Crystal record: NbCr3C4 (Pmmm)

This crystal was derived from VCr3N4 (Pmmm; itself made from CrN by substitution) by replacing N by C, then replacing V by Nb.

How was it computed?
PBE: plane-wave DFT, gave the structure
PET-OMat-S: machine-learned potential, relaxed for itself
r2SCAN: meta-GGA DFT, at the PBE geometry

Computing times, on virtual CPUs of a shared Intel Xeon (Granite Rapids) server
Method | k-points | One run
PBE | 13×9×7 | 2.6 min on 2 CPUs
r2SCAN | 13×9×7 | 83 s on 4 CPUs
PET-OMat-S | n/a | under 1 s on 1 CPU
One run is the wall time to compute the 8-atom cell from scratch, at fixed geometry with those k-points, plus any analysis of its bands, orbitals and charges, which differs between methods.

The formation energy's elemental references include diamond-cubic C. Bulk NbCr3C4 was computed with parallel spins. At its relaxed geometry under PBE, the lower of two antiparallel starts ends within 15 meV per magnetic atom, so the true order is left open.

Where are the atoms?
data_NbCr3C4
_symmetry_space_group_name_H-M 'Pmmm'
_symmetry_Int_Tables_number 47
_cell_length_a 3.002
_cell_length_b 4.238
_cell_length_c 5.919
_cell_angle_alpha 90
_cell_angle_beta 90
_cell_angle_gamma 90
loop_
_atom_site_label
_atom_site_fract_x
_atom_site_fract_y
_atom_site_fract_z
C1 0 0.5 0
C2 0.5 0 0.2669
C3 0 0.5 0.5
Nb1 0 0 0
Cr1 0.5 0.5 0.2565
Cr2 0 0 0.5

What is known of its stability?
At 0 K, PET-OMat-S finds it unstable, with imaginary vibration at the zone centre (down to 79i cm⁻¹).

What does the calculation predict?
Property | Method and value
Formation energy (eV/atom) | PBE gives −0.017, PET-OMat-S gives 0.042
Spin moment per atom (μB) | PBE gives 0.55, r2SCAN gives 0.77
Volume per atom (Å³) | PBE gives 9.41, PET-OMat-S gives 9.39
Bulk modulus (GPa) | PET-OMat-S gives 227

It has no band gap in PBE, and the states at the Fermi level are mainly Cr d.